Relaxed structures: MgV2O6

Hydrostatic pressure was applied to MgV2O6. The atoms and the lattice relaxed at each pressure.

MgV2O6 (C2/m), relaxed in TM (VASP) (doubtful: the cells may differ in a second way, such as a distortion that only some of them made, so their differences needn't come from the stated change):
{"group": "C2/m", "cell": {"a": 9.593, "b": 3.447, "c": 7.023, "beta": 98.53}, "sites": [["Mg", "2a", 0, 0, 0], ["O", "4i", 0.0947, 0, 0.7612], ["O", "4i", 0.1258, 0.5, 0.1086], ["O", "4i", 0.2163, 0, 0.3911], ["V", "4i", 0.249, 0.5, 0.3086]]}

MgV2O6 (C2/m), at 4 GPa, relaxed in r2SCAN (VASP):
{"group": "C2/m", "cell": {"a": 9.179, "b": 3.464, "c": 6.558, "beta": 114.11}, "sites": [["Mg", "2a", 0, 0, 0], ["O", "4i", 0.0256, 0, 0.7119], ["O", "4i", 0.1552, 0.5, 0.1079], ["O", "4i", 0.1897, 0.5, 0.5617], ["V", "4i", 0.1849, 0, 0.6476]]}

MgV2O6 (C2/m), at 4 GPa, relaxed in TM (VASP):
{"group": "C2/m", "cell": {"a": 9.149, "b": 3.482, "c": 6.551, "beta": 114.18}, "sites": [["Mg", "2a", 0, 0, 0], ["O", "4i", 0.0223, 0, 0.7102], ["O", "4i", 0.1555, 0.5, 0.1039], ["O", "4i", 0.189, 0.5, 0.561], ["V", "4i", 0.1844, 0, 0.6482]]}

MgV2O6 (C2/m), at 8 GPa, relaxed in r2SCAN (VASP):
{"group": "C2/m", "cell": {"a": 9.092, "b": 3.453, "c": 6.47, "beta": 114.5}, "sites": [["Mg", "2a", 0, 0, 0], ["O", "4i", 0.0217, 0, 0.7093], ["O", "4i", 0.1556, 0.5, 0.1031], ["O", "4i", 0.1893, 0.5, 0.5618], ["V", "4i", 0.1835, 0, 0.647]]}

MgV2O6 (C2/m), at 8 GPa, relaxed in TM (VASP):
{"group": "C2/m", "cell": {"a": 9.055, "b": 3.469, "c": 6.469, "beta": 114.38}, "sites": [["Mg", "2a", 0, 0, 0], ["O", "4i", 0.019, 0, 0.7082], ["O", "4i", 0.1556, 0.5, 0.0984], ["O", "4i", 0.1889, 0.5, 0.5614], ["V", "4i", 0.184, 0, 0.6487]]}

MgV2O6 (C2/m), at 16 GPa, relaxed in r2SCAN (VASP):
{"group": "C2/m", "cell": {"a": 8.938, "b": 3.426, "c": 6.345, "beta": 114.68}, "sites": [["Mg", "2a", 0, 0, 0], ["O", "4i", 0.0169, 0, 0.7068], ["O", "4i", 0.1557, 0.5, 0.0946], ["O", "4i", 0.1891, 0.5, 0.5622], ["V", "4i", 0.1831, 0, 0.6482]]}

MgV2O6 (C2/m), at 16 GPa, relaxed in PBEsol (VASP):
{"group": "C2/m", "cell": {"a": 8.905, "b": 3.421, "c": 6.334, "beta": 114.78}, "sites": [["Mg", "2a", 0, 0, 0], ["O", "4i", 0.0157, 0, 0.7054], ["O", "4i", 0.1559, 0.5, 0.0933], ["O", "4i", 0.189, 0.5, 0.5614], ["V", "4i", 0.1829, 0, 0.6477]]}

MgV2O6 (C2/m), at 16 GPa, relaxed in TM (VASP):
{"group": "C2/m", "cell": {"a": 8.899, "b": 3.439, "c": 6.348, "beta": 114.56}, "sites": [["Mg", "2a", 0, 0, 0], ["O", "4i", 0.0144, 0, 0.7058], ["O", "4i", 0.1556, 0.5, 0.0902], ["O", "4i", 0.1878, 0.5, 0.5611], ["V", "4i", 0.1835, 0, 0.6498]]}
